Cs2AgYCl6 (P4/mmm)

Cs2AgYCl6 was derived from Cs2AgSbCl6 (Fm-3m) by rearranging the Ag and Sb atoms into a pattern of space group P4/mmm, then replacing Sb by Y.

VASP relaxed the cell in PBEsol, with PBE PAW potentials (Cl, Y_sv, Ag, Cs_sv), a 450 eV cutoff, Gaussian smearing of 0.1 eV. That geometry also served for the hybrid HSE06 (VASP). A copy was also relaxed with the machine-learned potential PET-MAD-S 1.6.

Computing times, on virtual CPUs of a shared server
Method | k-points | One run
PBEsol (VASP) | 6×6×3 | not given
SCAN (GPAW) | 6×6×3 | 9.3 min on 8 CPUs
HSE06 (VASP) | 3×3×2 | not given
PET-MAD-S 1.6 | n/a | under 1 s on 1 CPU
One run is the wall time to compute the 10-atom cell from scratch, at fixed geometry with those k-points, plus any analysis of its bands, orbitals and charges, which differs between methods.

A machine-learned potential finds that this structure, once disturbed, distorts and gains at least 10 meV per atom.

The crystal is tetragonal (P4/mmm). Its primitive cell in extended XYZ format, in Å:
10
Lattice="3.7151 0 -3.7151 0 5.2539 0 7.8965 0 7.8965" pbc="T T T"
Cl 1.805 0 1.805
Cl 6.087 0 6.087
Cl 3.946 2.627 3.946
Cl 7.894 2.627 7.894
Cl 5.804 0 2.089
Cl 9.752 0 6.037
Ag 3.946 0 3.946
Y 7.894 0 7.894
Cs 7.369 2.627 3.653
Cs 4.239 2.627 0.524

Property | PBEsol | HSE06 | PET-MAD-S 1.6
Band gap (eV) | 0.36 | 1.65 | n/a
Formation energy (eV/atom) | −1.855 | n/a | −2.131
Volume per atom (Å³) | 30.83 | n/a | 31.99
Bulk modulus (GPa) | 22 | n/a | 22
Harmonic-mean electron mass (m_e) | 0.697 | n/a | n/a

In PBEsol the gap is indirect; the valence edge is mainly Ag d and Cl p; the conduction edge is mainly Y d.

At 0 K, PBEsol finds no imaginary vibration at the zone centre, though PET-MAD-S 1.6 finds it unstable, with imaginary vibration in a supercell of 40 atoms (down to 67i cm⁻¹).